Crystal record: Fe4Pd3Ni (I4/mmm)

Fe4Pd3Ni was derived from Fe4Ir3Ni (I4/mmm) by replacing Ir by Pd.

How was it computed?
VASP relaxed the cell in PBEsol, with PBE PAW potentials (Fe, Ni, Pd), a 450 eV cutoff, Gaussian smearing of 0.1 eV. That geometry also served for r2SCAN (VASP). A copy was also relaxed with the machine-learned potential SevenNet-l3i5.

Computing times, on virtual CPUs of a shared Intel Xeon server
Method | k-points | One run
PBEsol (VASP) | 10×10×10 | not given
r2SCAN (VASP) | 10×10×10 | not given
SevenNet-l3i5 | n/a | 1.2 s on 1 CPU
PBEsol+DMFT (w2dynamics) | 10×10×10 | 14 min on 16 CPUs
One run is the wall time to compute the 8-atom cell from scratch, at fixed geometry with those k-points, plus any analysis of its bands, orbitals and charges, which differs between methods. DMFT's k-points and times are for primitive cells, which can have fewer atoms, and one run covers its bands and all the iterations of its loop.

The density of states is a broadened average over interpolated bands, and can be 20% or more from the value at the Fermi level itself. Bulk Fe4Pd3Ni was computed with parallel spins. At its relaxed geometry under PBEsol, one antiparallel start ends about 115 meV per magnetic atom higher, and no other order was tried.

What does the calculation predict?
Property | Method and value
Formation energy (eV/atom) | PBEsol gives −0.018, SevenNet-l3i5 gives −0.086
Spin moment per atom (μB) | PBEsol gives 1.62, r2SCAN gives 1.72
Volume per atom (Å³) | PBEsol gives 12.61, SevenNet-l3i5 gives 13.38
Bulk modulus (GPa) | SevenNet-l3i5 gives 169
Density of states at E_F (states/eV per atom) | PBEsol gives 0.65, r2SCAN gives 0.57

It has no band gap in PBEsol, and the states at the Fermi level are mainly Fe d. Dynamical mean-field theory (PBEsol+DMFT in w2dynamics; U = 6.6 eV and J = 0.82 eV on Fe d; U = 8.5 eV and J = 0.93 eV on Ni d; U = 5.1 eV and J = 0.7 eV on Pd d) describes the paramagnet at 600 K. Such results depend on U and J. The paramagnet is a bad metal, in which d electrons of Fe scatter too strongly to form quasiparticles, so it has no mass enhancement. It has unscreened d moments of up to 2.6 μB.

What is known of its stability?
At 0 K, SevenNet-l3i5 finds it unstable, with imaginary vibration in a supercell of 32 atoms (down to 97i cm⁻¹).

Where are the atoms?
data_Fe4Pd3Ni
_symmetry_space_group_name_H-M 'I4/mmm'
_symmetry_Int_Tables_number 139
_cell_length_a 3.699
_cell_length_b 3.699
_cell_length_c 14.743
_cell_angle_alpha 90
_cell_angle_beta 90
_cell_angle_gamma 90
loop_
_atom_site_label
_atom_site_fract_x
_atom_site_fract_y
_atom_site_fract_z
Fe1 0 0.5 0.1217
Ni1 0 0 0
Pd1 0 0 0.5
Pd2 0 0 0.2502